Crystal record: MnAl3 (Pm-3m)

This crystal was modelled from TiZn3 (Pm-3m) by replacing Ti by Mn, then replacing Zn by Al.

VASP relaxed the cell in PBEsol, with PBE PAW potentials (Al, Mn_pv), a 500 eV cutoff, Gaussian smearing of 0.1 eV. A copy was also relaxed with the machine-learned potential PET-OMat-S, r2SCAN (GPAW) and LDA (GPAW).

Computing times, on virtual CPUs of a shared Intel Xeon server
Method | k-points | One run
PBEsol (VASP) | 10×10×10 | not given
LDA (GPAW) | 10×10×10 | 70 s on 2 CPUs
r2SCAN (GPAW) | 10×10×10 | 2.7 min on 2 CPUs
PET-OMat-S | n/a | under 1 s on 1 CPU
One run is the wall time to compute the 4-atom cell from scratch, at fixed geometry with those k-points, plus any analysis of its bands, orbitals and charges, which differs between methods.

The formation energy's elemental references include antiferromagnetic fcc Mn. The density of states is a broadened average over interpolated bands, and can be 20% or more from the value at the Fermi level itself. Bulk MnAl3 was computed with parallel spins. At its relaxed geometry under PBEsol, the lower of two antiparallel starts ends within 15 meV per magnetic atom, so the true order is left open.

Property | Method and value
Formation energy (eV/atom) | PBEsol gives −0.132, PET-OMat-S gives −0.183, LDA gives −0.092
Spin moment per atom (μB) | PBEsol gives 0.49, r2SCAN gives 0.82, LDA gives 0.45
Volume per atom (Å³) | PBEsol gives 13.88, PET-OMat-S gives 14.47, LDA gives 13.47
Bulk modulus (GPa) | PBEsol gives 119, PET-OMat-S gives 106
Density of states at E_F (states/eV per atom) | PBEsol gives 0.52, r2SCAN gives 0.46, LDA gives 0.56
Shear modulus (GPa) | PBEsol gives 73, PET-OMat-S gives 61
Debye temperature from elasticity (K) | PBEsol gives 581, PET-OMat-S gives 535
Highest phonon at Γ (cm⁻¹) | PBEsol gives 385, PET-OMat-S gives 357

It has no band gap in PBEsol.

At 0 K, PBEsol finds no imaginary vibration at the zone centre.

The crystal is cubic (Pm-3m). Its primitive cell in fractional coordinates:
a, b, c = 3.815, 3.815, 3.815 Å; α, β, γ = 90°, 90°, 90°
Mn 0 0 0
Al 0 0.5 0.5
Al 0.5 0.5 0
Al 0.5 0 0.5